Mg3MnFeO5 (Cm)

The starting structure is that of Mg3Fe2O5 (Cm), with the Fe on one of its sites replaced by Mn.

VASP relaxed the atoms and the lattice in PBE+U, with PBE PAW potentials (O, Mg, Mn_pv, Fe_pv), a 520 eV cutoff, Gaussian smearing of 0.05 eV, U = 3.9 eV on Mn d, U = 5.3 eV on Fe d and 5×5×3 k-points along the computed cell's own vectors. r2SCAN was run once at that geometry, with no U, from the same starting spins. The spins are collinear and spin–orbit coupling is left out, so no moment has an orbital part. An atom's moment is the part within a sphere round it, so the atoms' moments needn't add up to the cell's. In a test, such moments on V to Ni lay typically 0.2 to 0.4 μB from measured ordered moments. In a test, a search of spin orders like the one below ended with antiparallel spins for three in four known antiferromagnets, and with parallel ones for seven in eight ferromagnets.

Computing times, on virtual CPUs of a shared server
Method | k-points | Work | Runs | Total CPU time
PBE+U (VASP) | 5×5×3 | 1 cell of 20 atoms, relaxed | 9 | 3 h
r2SCAN (VASP) | 5×5×3 | 1 cell of 20 atoms, fixed geometry | 1 | 62 min
A total includes any relaxation, mostly from another method's geometry, and further runs for band edges, spin states, other properties or references, whose cells and meshes can differ.

The PBE+U formation energy is against the pure elements, each relaxed by the same method but with no U on Mn or Fe. It includes the fitted corrections of Wang et al. (2021) that the Materials Project uses: −0.687 eV for each O, −1.668 eV for each Mn and −2.256 eV for each Fe. In a test on known compounds, such values lay typically 0.05 eV per atom from measured enthalpies, and over 0.18 in one case of ten. It doesn't show whether the crystal is stable against other compounds.

The crystal is monoclinic (Cm). Its 20-atom cell in fractional coordinates:
a, b, c = 5.285, 5.315, 8.115 Å; α, β, γ = 108.71°, 77.92°, 79.49°
O 0.0501 0.3887 0.1463
O 0.7368 0.9936 0.2435
O 0.3491 0.816 0.055
O 0.4573 0.5989 0.3521
O 0.1512 0.2178 0.4564
O 0.5501 0.3887 0.6463
O 0.2368 0.9936 0.7435
O 0.8491 0.816 0.555
O 0.9573 0.5989 0.8521
O 0.6512 0.2178 0.9564
Mg 0.4989 0.0035 0.5008
Mg 0.6999 0.6035 0.1011
Mg 0.3985 0.2045 0.201
Mg 0.9989 0.0035 0.0008
Mg 0.1999 0.6035 0.6011
Mg 0.8985 0.2045 0.701
Mn 0.0962 0.8014 0.2992
Mn 0.5962 0.8014 0.7992
Fe 0.8015 0.3983 0.4
Fe 0.3015 0.3983 0.9

Spin moments in μB, in the same order of atoms:
PBE+U: 0.03 0.00 0.02 −0.01 −0.01 −0.03 0.00 −0.02 0.01 0.01 0.00 0.00 0.00 0.00 0.00 0.00 4.57 −4.57 −3.70 3.70
r2SCAN: 0.04 0.00 0.04 −0.02 −0.02 −0.04 0.00 −0.04 0.02 0.02 0.00 0.00 0.00 0.00 0.00 0.00 4.46 −4.46 −3.57 3.57

Property | Method and value
Net spin moment of the 20-atom cell | PBE+U gives 0.00 μB, r2SCAN gives 0.00 μB
Formation energy | PBE+U gives −2.524 eV/atom
Volume | PBE+U gives 10.17 Å³ per atom

In PBE+U the state given has antiparallel spins that cancel, and a gap at the computed k-points. Its spins started with sizes of 5 μB on Mn and 5 μB on Fe. The cell was doubled to hold this order. The crystal was first relaxed from a start with parallel spins, and two other patterns of signs were then tried at that geometry. The lower lay 28 meV per atom of Fe or Mn below the first state, so it was relaxed in its turn and is the one given. The first had parallel spins, with a net moment of 18.00 μB for this cell. An order that wasn't tried may lie lower. The relaxation kept the symmetry of the atoms and their starting spins. Any distortions of under 0.02 Å were then averaged out.